Relaxed structures: RuNiGe4

One point defect at a time was put into RuNiGe4: Ni vacancy; Ru-on-Ni antisite. The perfect cell has 24 atoms. Its lattice was held, and the atoms relaxed.

A neutral Ni vacancy in RuNiGe4 (R-3m), 24-atom cell, relaxed in PBE (Quantum ESPRESSO):
{"group": "R-3m", "cell": {"a": 8.257, "c": 20.304}, "sites": [["Ge", "6c", 0, 0, 0.1276], ["Ge", "6c", 0, 0, 0.3717], ["Ge", "18h", 0.0005, 0.5003, 0.1216], ["Ge", "18h", 0.0044, 0.5022, 0.6276], ["Ni", "9e", 0, 0.5, 0], ["Ru", "3b", 0, 0, 0.5], ["Ru", "9d", 0, 0.5, 0.5]]}

A neutral Ru-on-Ni antisite in RuNiGe4 (R-3m), 24-atom cell, relaxed in PBE (Quantum ESPRESSO):
{"group": "R-3m", "cell": {"a": 8.257, "c": 20.304}, "sites": [["Ge", "6c", 0, 0, 0.1244], ["Ge", "6c", 0, 0, 0.3729], ["Ge", "18h", 0.0001, 0.5001, 0.8782], ["Ge", "18h", 0.0064, 0.5032, 0.3737], ["Ni", "9e", 0, 0.5, 0], ["Ru", "3a", 0, 0, 0], ["Ru", "3b", 0, 0, 0.5], ["Ru", "9d", 0, 0.5, 0.5]]}
